Relaxed structures: Bi3SbTe2

Films of Bi3SbTe2 with (010) faces were cut to different thicknesses. Each has the bulk's composition, and bare surfaces. Indices refer to the conventional cell of the ordered crystal (C2/c). On the hexagonal axes of the simpler crystal in which Sb and Te aren't told apart, (010) is of the type {11-20}. The in-plane lattice was held at the bulk's, and all atoms relaxed.

Bi3SbTe2 (C2/c), relaxed in r2SCAN (doubtful: it relaxed to a cell whose proportions differ from the given one's by over 8%):
{"group": "C2/c", "cell": {"a": 8.037, "b": 13.448, "c": 7.783, "beta": 108.34}, "sites": [["Bi", "4c", 0.25, 0.25, 0], ["Bi", "8f", 0.2374, 0.0786, 0.4976], ["Sb", "4e", 0, 0.0829, 0.75], ["Te", "4e", 0, 0.2453, 0.25], ["Te", "4e", 0, 0.415, 0.75]]}

The (010) surface of Bi3SbTe2 (C2/c), 7.0 Å film, relaxed in PBEsol:
12
Lattice="7.2783 -0.0003 0 -2.9388 7.5723 0 0 0 17.7383" pbc="T T F"
Sb 1.82 0 6.643
Bi 6.35 1.367 6.591
Te 3.989 3.786 6.627
Bi 1.629 6.205 6.591
Te 0.35 3.786 8.645
Bi 2.904 1.893 8.869
Bi -2.204 5.679 8.869
Te 5.459 0 9.093
Te 1.82 0 11.111
Bi -0.541 2.419 11.148
Sb 3.989 3.786 11.096
Bi 1.241 5.153 11.148

The (010) surface of Bi3SbTe2 (C2/c), 7.0 Å film, relaxed in r2SCAN:
12
Lattice="7.7851 0.3077 0 -2.8229 7.52 0 0 0 17.7383" pbc="T T F"
Bi 6.801 1.509 6.511
Bi 2.054 6.473 6.511
Sb 1.946 0.077 6.709
Te 4.427 3.991 6.682
Te 0.535 3.837 8.734
Bi 3.187 2.034 8.869
Bi -2.117 5.64 8.869
Te 5.839 0.231 9.005
Sb 4.427 3.991 11.03
Te 1.946 0.077 11.056
Bi -0.427 2.559 11.228
Bi 1.496 5.115 11.228

The (010) surface of Bi3SbTe2 (C2/c), 13.9 Å film, relaxed in PBEsol:
24
Lattice="7.2783 -0.0003 0 -2.9388 7.5723 0 0 0 24.6932" pbc="T T F"
Bi 6.228 1.337 6.407
Bi 1.751 6.235 6.407
Sb 1.82 0 6.537
Te 3.989 3.786 6.612
Bi 2.806 1.88 8.638
Bi -2.106 5.692 8.638
Te 5.459 0 8.911
Te 0.35 3.786 8.973
Te 1.82 0 11.168
Sb 3.989 3.786 11.164
Bi -0.685 2.035 11.325
Bi 1.385 5.538 11.325
Bi 2.954 2.034 13.369
Bi 5.024 5.537 13.369
Te 5.459 0 13.525
Sb 0.35 3.786 13.529
Te 3.989 3.786 15.72
Te 1.82 0 15.782
Bi 6.445 1.88 16.055
Bi 1.534 5.692 16.055
Te 0.35 3.786 18.081
Sb 5.459 0 18.156
Bi 2.589 1.337 18.286
Bi -1.888 6.235 18.286

The (010) surface of Bi3SbTe2 (C2/c), 13.9 Å film, relaxed in r2SCAN:
24
Lattice="7.7851 0.3077 0 -2.8229 7.52 0 0 0 24.6932" pbc="T T F"
Bi 6.683 1.51 6.501
Bi 2.172 6.471 6.501
Sb 1.946 0.077 6.581
Te 4.427 3.991 6.756
Bi 3.036 1.986 8.632
Bi -1.966 5.688 8.632
Te 5.839 0.231 8.984
Te 0.535 3.837 9.064
Te 1.946 0.077 11.225
Sb 4.427 3.991 11.17
Bi -0.594 2.077 11.398
Bi 1.664 5.597 11.398
Bi 3.298 2.23 13.296
Bi 5.556 5.751 13.296
Te 5.839 0.231 13.468
Sb 0.535 3.837 13.524
Te 4.427 3.991 15.629
Te 1.946 0.077 15.709
Bi 6.928 2.14 16.061
Bi 1.926 5.842 16.061
Te 0.535 3.837 17.938
Sb 5.839 0.231 18.112
Bi 2.79 1.356 18.192
Bi -1.721 6.317 18.192

The (010) surface of Bi3SbTe2 (C2/c), 20.9 Å film, relaxed in PBEsol:
36
Lattice="7.2783 -0.0003 0 -2.9388 7.5723 0 0 0 31.648" pbc="T T F"
Bi 6.251 1.324 6.341
Bi 1.728 6.248 6.341
Sb 1.82 0 6.572
Te 3.989 3.786 6.625
Bi 2.835 1.891 8.658
Bi -2.134 5.681 8.658
Te 5.459 0 8.913
Te 0.35 3.786 8.915
Te 1.82 0 11.2
Bi -0.727 2.028 11.207
Sb 3.989 3.786 11.233
Bi 1.428 5.545 11.207
Bi 2.92 1.981 13.394
Bi 5.058 5.591 13.394
Te 5.459 0 13.527
Sb 0.35 3.786 13.534
Te 3.989 3.786 15.735
Bi -0.735 1.893 15.824
Bi 1.435 5.679 15.824
Te 1.82 0 15.913
Sb 5.459 0 18.114
Te 0.35 3.786 18.121
Bi 2.889 1.805 18.254
Bi -2.188 5.767 18.254
Sb 1.82 0 20.415
Bi 6.536 1.758 20.441
Te 3.989 3.786 20.448
Bi 1.443 5.814 20.441
Te 5.459 0 22.733
Te 0.35 3.786 22.735
Bi 2.974 1.895 22.99
Bi 5.004 5.677 22.99
Te 1.82 0 25.023
Sb 3.989 3.786 25.076
Bi -0.442 2.462 25.307
Bi 1.142 5.111 25.307

The (010) surface of Bi3SbTe2 (C2/c), 20.9 Å film, relaxed in r2SCAN:
36
Lattice="7.7851 0.3077 0 -2.8229 7.52 0 0 0 31.648" pbc="T T F"
Bi 6.7 1.505 6.478
Bi 2.155 6.477 6.478
Sb 1.946 0.077 6.753
Te 4.427 3.991 6.871
Bi 3.081 2.009 8.773
Bi -2.011 5.665 8.773
Te 5.839 0.231 9.026
Te 0.535 3.837 9.169
Te 1.946 0.077 11.353
Bi -0.671 2.038 11.355
Sb 4.427 3.991 11.362
Bi 1.741 5.636 11.355
Bi 3.228 2.148 13.438
Bi 5.627 5.834 13.438
Te 5.839 0.231 13.617
Sb 0.535 3.837 13.583
Te 4.427 3.991 15.73
Bi -0.706 1.88 15.824
Bi 1.775 5.794 15.824
Te 1.946 0.077 15.918
Te 0.535 3.837 18.031
Sb 5.839 0.231 18.065
Bi 3.146 1.92 18.21
Bi -2.076 5.754 18.21
Sb 1.946 0.077 20.286
Bi 7.045 2.03 20.293
Te 4.427 3.991 20.295
Bi 1.81 5.951 20.293
Te 5.839 0.231 22.479
Te 0.535 3.837 22.622
Bi 3.293 2.059 22.875
Bi 5.562 5.923 22.875
Te 1.946 0.077 24.777
Sb 4.427 3.991 24.895
Bi -0.326 2.563 25.17
Bi 1.396 5.111 25.17
